Relaxed structures: ScInPbBr6

In ScInPbBr6, every Br atom was replaced by Cl or I. Each began in the structure of ScInPbBr6, and the atoms and the lattice relaxed within its symmetry.

ScInPbBr6 (P312), relaxed in HSE06 (our DFT code):
{"group": "P312", "cell": {"a": 7.442, "c": 7.084}, "sites": [["Br", "6l", 0.0499, 0.3706, 0.2208], ["In", "1f", "2/3", "1/3", 0.5], ["Pb", "1a", 0, 0, 0], ["Sc", "1c", "1/3", "2/3", 0]]}

ScInPbBr6 (P312), relaxed in LDA (GPAW):
{"group": "P312", "cell": {"a": 7.248, "c": 6.4}, "sites": [["Br", "6l", 0.0502, 0.369, 0.2426], ["In", "1f", "2/3", "1/3", 0.5], ["Pb", "1a", 0, 0, 0], ["Sc", "1c", "1/3", "2/3", 0]]}

ScInPbBr6 (P312), relaxed in OFR2 (VASP):
{"group": "P312", "cell": {"a": 7.343, "c": 6.682}, "sites": [["Br", "6l", 0.05, 0.3691, 0.2341], ["In", "1f", "2/3", "1/3", 0.5], ["Pb", "1a", 0, 0, 0], ["Sc", "1c", "1/3", "2/3", 0]]}

ScInPbBr6 (P312), relaxed in r2SCANh (our DFT code):
{"group": "P312", "cell": {"a": 7.418, "c": 6.904}, "sites": [["Br", "6l", 0.0495, 0.37, 0.227], ["In", "1f", "2/3", "1/3", 0.5], ["Pb", "1a", 0, 0, 0], ["Sc", "1c", "1/3", "2/3", 0]]}

ScInPbCl6 (P312), relaxed in LDA (GPAW) (doubtful: it relaxed to a cell whose proportions differ from the given one's by over 8%):
{"group": "P312", "cell": {"a": 6.954, "c": 6.039}, "sites": [["Cl", "6l", 0.0553, 0.3729, 0.239], ["In", "1f", "2/3", "1/3", 0.5], ["Pb", "1a", 0, 0, 0], ["Sc", "1c", "1/3", "2/3", 0]]}

ScInPbCl6 (P312), relaxed in r2SCANh (our DFT code):
{"group": "P312", "cell": {"a": 7.108, "c": 6.591}, "sites": [["Cl", "6l", 0.054, 0.3741, 0.2212], ["In", "1f", "2/3", "1/3", 0.5], ["Pb", "1a", 0, 0, 0], ["Sc", "1c", "1/3", "2/3", 0]]}

ScInPbI6 (P312), relaxed in HSE06 (our DFT code):
{"group": "P312", "cell": {"a": 7.922, "c": 7.51}, "sites": [["I", "6l", 0.0444, 0.3648, 0.2276], ["In", "1f", "2/3", "1/3", 0.5], ["Pb", "1a", 0, 0, 0], ["Sc", "1c", "1/3", "2/3", 0]]}

ScInPbI6 (P312), relaxed in LDA (GPAW):
{"group": "P312", "cell": {"a": 7.693, "c": 6.89}, "sites": [["I", "6l", 0.0426, 0.363, 0.2457], ["In", "1f", "2/3", "1/3", 0.5], ["Pb", "1a", 0, 0, 0], ["Sc", "1c", "1/3", "2/3", 0]]}

ScInPbI6 (P312), relaxed in OFR2 (VASP):
{"group": "P312", "cell": {"a": 7.796, "c": 7.159}, "sites": [["I", "6l", 0.0421, 0.3631, 0.2384], ["In", "1f", "2/3", "1/3", 0.5], ["Pb", "1a", 0, 0, 0], ["Sc", "1c", "1/3", "2/3", 0]]}

ScInPbI6 (P312), relaxed in r2SCANh (our DFT code):
{"group": "P312", "cell": {"a": 7.897, "c": 7.39}, "sites": [["I", "6l", 0.0428, 0.3638, 0.2321], ["In", "1f", "2/3", "1/3", 0.5], ["Pb", "1a", 0, 0, 0], ["Sc", "1c", "1/3", "2/3", 0]]}

ScInPbCl6 (P312), held on the lattice of ScInPbBr6, relaxed in HSE06 (our DFT code):
{"group": "P312", "cell": {"a": 7.444, "c": 7.078}, "sites": [["Cl", "6l", 0.0632, 0.3761, 0.2011], ["In", "1f", "2/3", "1/3", 0.5], ["Pb", "1a", 0, 0, 0], ["Sc", "1c", "1/3", "2/3", 0]]}

ScInPbCl6 (P312), held on the lattice of ScInPbBr6, relaxed in LDA (GPAW):
{"group": "P312", "cell": {"a": 7.25, "c": 6.398}, "sites": [["Cl", "6l", 0.0585, 0.3748, 0.219], ["In", "1f", "2/3", "1/3", 0.5], ["Pb", "1a", 0, 0, 0], ["Sc", "1c", "1/3", "2/3", 0]]}

ScInPbCl6 (P312), held on the lattice of ScInPbBr6, relaxed in OFR2 (VASP):
{"group": "P312", "cell": {"a": 7.343, "c": 6.683}, "sites": [["Cl", "6l", 0.0604, 0.3748, 0.2127], ["In", "1f", "2/3", "1/3", 0.5], ["Pb", "1a", 0, 0, 0], ["Sc", "1c", "1/3", "2/3", 0]]}

ScInPbCl6 (P312), held on the lattice of ScInPbBr6, relaxed in r2SCANh (our DFT code):
{"group": "P312", "cell": {"a": 7.418, "c": 6.905}, "sites": [["Cl", "6l", 0.0613, 0.3758, 0.2062], ["In", "1f", "2/3", "1/3", 0.5], ["Pb", "1a", 0, 0, 0], ["Sc", "1c", "1/3", "2/3", 0]]}
